Relaxed structures: Hf2CrIn

In Hf2CrIn, a fraction x of the Cr atoms was replaced by Nb. Every composition used one cell of 12 atoms with 3 of these sites, and the atoms and the lattice relaxed.

Hf2CrIn (Cmmm), relaxed in r2SCAN (our DFT code):
{"group": "Cmmm", "cell": {"a": 4.696, "b": 4.697, "c": 6.881}, "sites": [["Cr", "2b", 0, 0.5, 0], ["Hf", "4k", 0, 0, 0.2148], ["In", "2c", 0, 0.5, 0.5]]}

Hf2CrIn (Cmmm), relaxed in PBEsol (our DFT code):
{"group": "Cmmm", "cell": {"a": 4.604, "b": 4.606, "c": 6.991}, "sites": [["Cr", "2b", 0, 0.5, 0], ["Hf", "4k", 0, 0, 0.2122], ["In", "2c", 0, 0.5, 0.5]]}

Hf2CrIn (Cmmm), relaxed in r2SCAN+rVV10 (our DFT code):
{"group": "Cmmm", "cell": {"a": 4.683, "b": 4.684, "c": 6.839}, "sites": [["Cr", "2b", 0, 0.5, 0], ["Hf", "4k", 0, 0, 0.2155], ["In", "2c", 0, 0.5, 0.5]]}

Hf2CrIn (Cmmm), relaxed in MS0 (VASP):
{"group": "Cmmm", "cell": {"a": 4.677, "b": 4.68, "c": 6.832}, "sites": [["Cr", "2b", 0, 0.5, 0], ["Hf", "4k", 0, 0, 0.2131], ["In", "2c", 0, 0.5, 0.5]]}

Hf2CrIn (Cmmm), relaxed in HSEsol (our DFT code):
{"group": "Cmmm", "cell": {"a": 4.682, "b": 4.687, "c": 6.765}, "sites": [["Cr", "2b", 0, 0.5, 0], ["Hf", "4k", 0, 0, 0.2141], ["In", "2c", 0, 0.5, 0.5]]}

Hf2CrIn (Cmmm), relaxed in HSE06 (our DFT code):
{"group": "Cmmm", "cell": {"a": 4.729, "b": 4.733, "c": 6.832}, "sites": [["Cr", "2b", 0, 0.5, 0], ["Hf", "4k", 0, 0, 0.2139], ["In", "2c", 0, 0.5, 0.5]]}

Hf6NbCr2In3 (Cmmm), relaxed in PBEsol (our DFT code):
{"group": "Cmmm", "cell": {"a": 4.745, "b": 14.22, "c": 6.806}, "sites": [["Cr", "4i", 0, 0.1669, 0], ["Hf", "4k", 0, 0, 0.2218], ["Hf", "8n", 0, 0.3289, 0.2185], ["In", "2c", 0, 0.5, 0.5], ["In", "4j", 0, 0.1648, 0.5], ["Nb", "2b", 0, 0.5, 0]]}

Hf6NbCr2In3 (Cmmm), relaxed in r2SCAN+rVV10 (our DFT code):
{"group": "Cmmm", "cell": {"a": 4.796, "b": 14.385, "c": 6.749}, "sites": [["Cr", "4i", 0, 0.1667, 0], ["Hf", "4k", 0, 0, 0.223], ["Hf", "8n", 0, 0.329, 0.2203], ["In", "2c", 0, 0.5, 0.5], ["In", "4j", 0, 0.165, 0.5], ["Nb", "2b", 0, 0.5, 0]]}

Hf6NbCr2In3 (Cmmm), relaxed in MS0 (VASP):
{"group": "Cmmm", "cell": {"a": 4.788, "b": 14.368, "c": 6.734}, "sites": [["Cr", "4i", 0, 0.1668, 0], ["Hf", "4k", 0, 0, 0.2201], ["Hf", "8n", 0, 0.3288, 0.2178], ["In", "2c", 0, 0.5, 0.5], ["In", "4j", 0, 0.1649, 0.5], ["Nb", "2b", 0, 0.5, 0]]}

Hf6NbCr2In3 (Cmmm), relaxed in HSEsol (our DFT code):
{"group": "Cmmm", "cell": {"a": 4.788, "b": 14.381, "c": 6.697}, "sites": [["Cr", "4i", 0, 0.1667, 0], ["Hf", "4k", 0, 0, 0.2205], ["Hf", "8n", 0, 0.3287, 0.2182], ["In", "2c", 0, 0.5, 0.5], ["In", "4j", 0, 0.1653, 0.5], ["Nb", "2b", 0, 0.5, 0]]}

Hf6NbCr2In3 (Cmmm), relaxed in HSE06 (our DFT code):
{"group": "Cmmm", "cell": {"a": 4.833, "b": 14.515, "c": 6.767}, "sites": [["Cr", "4i", 0, 0.1667, 0], ["Hf", "4k", 0, 0, 0.22], ["Hf", "8n", 0, 0.3288, 0.2177], ["In", "2c", 0, 0.5, 0.5], ["In", "4j", 0, 0.1654, 0.5], ["Nb", "2b", 0, 0.5, 0]]}

Hf6Nb2CrIn3 (Cmmm), relaxed in r2SCAN+rVV10 (our DFT code):
{"group": "Cmmm", "cell": {"a": 4.888, "b": 14.647, "c": 6.719}, "sites": [["Cr", "2b", 0, 0.5, 0], ["Hf", "4k", 0, 0, 0.2246], ["Hf", "8n", 0, 0.3385, 0.2271], ["In", "2c", 0, 0.5, 0.5], ["In", "4j", 0, 0.1686, 0.5], ["Nb", "4i", 0, 0.1682, 0]]}

Hf6Nb2CrIn3 (Cmmm), relaxed in HSEsol (our DFT code):
{"group": "Cmmm", "cell": {"a": 4.867, "b": 14.594, "c": 6.711}, "sites": [["Cr", "2a", 0, 0, 0], ["Hf", "4l", 0, 0.5, 0.2221], ["Hf", "8n", 0, 0.1608, 0.2255], ["In", "2d", 0, 0, 0.5], ["In", "4j", 0, 0.3317, 0.5], ["Nb", "4i", 0, 0.3307, 0]]}

Hf2NbIn (Cmmm), relaxed in r2SCAN (our DFT code):
{"group": "Cmmm", "cell": {"a": 4.973, "b": 4.98, "c": 6.747}, "sites": [["Hf", "4k", 0, 0, 0.2312], ["In", "2c", 0, 0.5, 0.5], ["Nb", "2b", 0, 0.5, 0]]}

Hf2NbIn (Cmmm), relaxed in PBEsol (our DFT code):
{"group": "Cmmm", "cell": {"a": 4.931, "b": 4.938, "c": 6.662}, "sites": [["Hf", "4k", 0, 0, 0.2311], ["In", "2c", 0, 0.5, 0.5], ["Nb", "2b", 0, 0.5, 0]]}

Hf2NbIn (Cmmm), relaxed in r2SCAN+rVV10 (our DFT code):
{"group": "Cmmm", "cell": {"a": 4.958, "b": 4.964, "c": 6.708}, "sites": [["Hf", "4k", 0, 0, 0.2321], ["In", "2c", 0, 0.5, 0.5], ["Nb", "2b", 0, 0.5, 0]]}

Hf2NbIn (Cmmm), relaxed in MS0 (VASP):
{"group": "Cmmm", "cell": {"a": 4.944, "b": 4.952, "c": 6.676}, "sites": [["Hf", "4k", 0, 0, 0.2297], ["In", "2c", 0, 0.5, 0.5], ["Nb", "2b", 0, 0.5, 0]]}

Hf2NbIn (Cmmm), relaxed in HSEsol (our DFT code):
{"group": "Cmmm", "cell": {"a": 4.935, "b": 4.937, "c": 6.725}, "sites": [["Hf", "4k", 0, 0, 0.23], ["In", "2c", 0, 0.5, 0.5], ["Nb", "2b", 0, 0.5, 0]]}
